Y2NiZnSi2 (Pmm2)

The starting structure is a calculated one, made by putting other elements into a structure from the Materials Project or the Crystallography Open Database and relaxing it with the learned potential PET-OMat.

How was it computed?
The geometry is from r2SCAN (our DFT code, 500 eV cutoff) under symmetry constraints. Values from PBEsol (our DFT code) follow a separate relaxation.

Computing times, on virtual CPUs of a shared AMD EPYC server
Method | k-points | One run
r2SCAN (our DFT code) | 10×10×6 | 2 min on 1 CPU
PBEsol (our DFT code) | 10×10×6 | 72 s on 1 CPU
OFR2 (VASP) | 10×10×6 | not given
r2SCAN+rVV10 (our DFT code) | 10×10×6 | 63 s on 1 CPU
HSE06 (our DFT code) | 8×8×5 | 94 s on 4 CPUs
HISS (our DFT code) | 8×8×5 | 98 s on 4 CPUs
PBEsol+DMFT (w2dynamics) | 10×8×6 | not given
One run is the wall time to compute the 6-atom cell from scratch, at fixed geometry with those k-points, plus any analysis of its bands, orbitals and charges, which differs between methods. DMFT's k-points and times are for primitive cells, which can have fewer atoms, and one run covers its bands and all the iterations of its loop.

The properties listed below are for a state with no moment on Ni. The plasma energy is the unscreened one, from the bands' slopes on the Fermi surface, which was sampled on a fine grid of its own, and not on the k-mesh. It is not the plasmon's energy, which is shifted by transitions between bands. Among metals that have been measured, Drude fits to optical data mostly come within 10% of such values for simple and noble metals. They are up to about 40% lower for transition metals and their compounds, and lower still for strongly correlated ones. The mean over directions is a root mean square. The resistivity is only the part that phonons cause in a perfect, ordered crystal, by the Boltzmann equation with harmonic phonons and no thermal expansion. In tests, half of 74 compounds measured 1.1 to 2 times r2SCAN's value, or 1.2 to 2.1 times PBEsol's, in part from their defects. A quarter measured more, carbides often several times as much, and a few about a third less than was computed. The mean over directions is the inverse of the mean conductivity, and is near a polycrystal's value.

Where are the atoms?
The crystal is orthorhombic (Pmm2). Its primitive cell in POSCAR format:
Y2NiZnSi2
1.0
4.074 0 0
0 3.9995 0
0 0 6.9771
Si Ni Zn Y
2 1 1 2
Direct
0.5 0 0.6399
0.5 0.5 0.1636
0.5 0 0.3167
0.5 0.5 0.8221
0 0 0.997
0 0.5 0.4799

What does the calculation predict?
Property | Method and value
Formation energy (eV/atom) | r2SCAN gives −0.791, PBEsol gives −0.770
Volume per atom (Å³) | r2SCAN gives 18.95, PBEsol gives 18.39
Resistivity from phonons at 300 K (mean over directions), in μΩ cm | r2SCAN gives 30.0, PBEsol gives 37.0
Drude plasma energy (mean over directions), in eV | r2SCAN gives 3.85, PBEsol gives 3.73

It has no band gap in r2SCAN. It has none in HSE06 or HISS either. Dynamical mean-field theory (PBEsol+DMFT in w2dynamics; U = 8.5 eV and J = 0.93 eV on Ni d) describes the paramagnet at 600 K. Such results depend on U and J. The paramagnet is a Fermi liquid. It has a mass enhancement of 1.1 and no large unscreened d moment.

What is known of its stability?
At 0 K, r2SCAN finds no imaginary vibration in a supercell of 108 atoms.